Relaxed structures: YAlN2

The amount of C in YAlN2 was varied, by putting it in place of one N atom (site 6 of 6) in cells of 36 and 12 atoms. In each cell the atoms and the lattice relaxed.

C substituting for N (site 6 of 6) in YAlN2 (P3m1), 5.56% C, spin-polarized, relaxed in PBEsol (VASP):
{"group": "P31m", "cell": {"a": 5.548, "c": 15.356}, "sites": [["Al", "3c", 0, 0.3312, 0.6739], ["Al", "3c", 0, 0.3429, 0.1526], ["Al", "3c", 0, 0.6557, 0.0066], ["C", "1a", 0, 0, 0.0794], ["N", "1a", 0, 0, 0.6016], ["N", "2b", "1/3", "2/3", 0.0795], ["N", "2b", "1/3", "2/3", 0.6017], ["N", "3c", 0, 0.3332, 0.4135], ["N", "3c", 0, 0.3363, 0.9332], ["N", "3c", 0, 0.6646, 0.2256], ["N", "3c", 0, 0.6683, 0.7464], ["Y", "1a", 0, 0, 0.3171], ["Y", "1a", 0, 0, 0.843], ["Y", "2b", "1/3", "2/3", 0.3195], ["Y", "2b", "1/3", "2/3", 0.8386], ["Y", "3c", 0, 0.6665, 0.5083]]}

C substituting for N (site 6 of 6) in YAlN2 (P3m1), 16.7% C, spin-polarized, relaxed in PBEsol (VASP):
12
Lattice="1.6151 -2.7974 0 1.6151 2.7974 0 0 0 15.3171" pbc="T T T"
N 1.615 0.932 1.046
Y 1.615 -0.932 2.455
N 0 0 3.886
Al 1.615 0.932 4.998
N 1.615 -0.932 6.104
Y 0 0 7.531
N 1.615 0.932 8.978
Y 1.615 -0.932 10.431
N 0 0 11.837
Al 1.615 0.932 12.986
C 1.615 -0.932 14.099
Al 0 0 15.209
